Computed properties of Co3Cu2Pd2Ni (P-4m2)

This crystal was built from Co3Pt2Pd2Ni (P-4m2; itself made from CoPt by substitution) by replacing Pt by Cu. The last r2SCAN run on this cell left a stress of 1.4 GPa, so it isn't at rest in the electronic state that this run found.

We optimised the atoms and lattice with plane-wave r2SCAN in VASP, keeping the symmetry. We then ran PBEsol+SOC (VASP) on the result. For comparison we relaxed it with PBEsol (VASP) and the machine-learned potential MACE-MPA-0.

Computing times, on virtual CPUs of a shared Intel Xeon server
Method | k-points | One run
r2SCAN (VASP) | 10×10×5 | 3.1 min on 16 CPUs
PBEsol (VASP) | 10×10×5 | 3.6 min on 2 CPUs
PBEsol+SOC (VASP) | 10×10×5 | 4.7 min on 8 CPUs
v2-sregTM (VASP) | 10×10×5 | 6.9 min on 4 CPUs
MACE-MPA-0 | n/a | under 1 s on 1 CPU
One run is the wall time to compute the 8-atom cell from scratch, at fixed geometry with those k-points, plus any analysis of its bands, orbitals and charges, which differs between methods.

r2SCAN tends to overstate a metal's moments. The density of states is a broadened average over interpolated bands, and can be 20% or more from the value at the Fermi level itself. Bulk Co3Cu2Pd2Ni was computed with parallel spins. At its relaxed geometry under PBEsol, the lower of two antiparallel starts ends about 20 meV per magnetic atom higher, and no other order was tried.

Tetragonal, P-4m2 (No. 115), with a = 3.577 Å, c = 7.613 Å
Co 1d (0, 0, 1/2), 1b (1/2, 1/2, 0), 1c (1/2, 1/2, 1/2)
Ni 1a (0, 0, 0)
Pd 2g (0, 1/2, 0.249)
Cu 2g (1/2, 0, 0.248)

Property | Method and value
Formation energy (eV/atom) | r2SCAN gives 0.075, PBEsol gives 0.104, MACE-MPA-0 gives 0.103
Spin moment per atom (μB) | r2SCAN gives 0.89, PBEsol gives 0.78, PBEsol+SOC gives 0.80
Volume per atom (Å³) | r2SCAN gives 12.18, PBEsol gives 11.80, MACE-MPA-0 gives 12.42
Bulk modulus (GPa) | MACE-MPA-0 gives 156
Density of states at E_F (states/eV per atom) | r2SCAN gives 0.75, PBEsol gives 1.17, PBEsol+SOC gives 1.19

It has no band gap in r2SCAN.

At 0 K, MACE-MPA-0 finds no imaginary vibration in a supercell of 32 atoms. In r2SCAN it is unstable against its elements.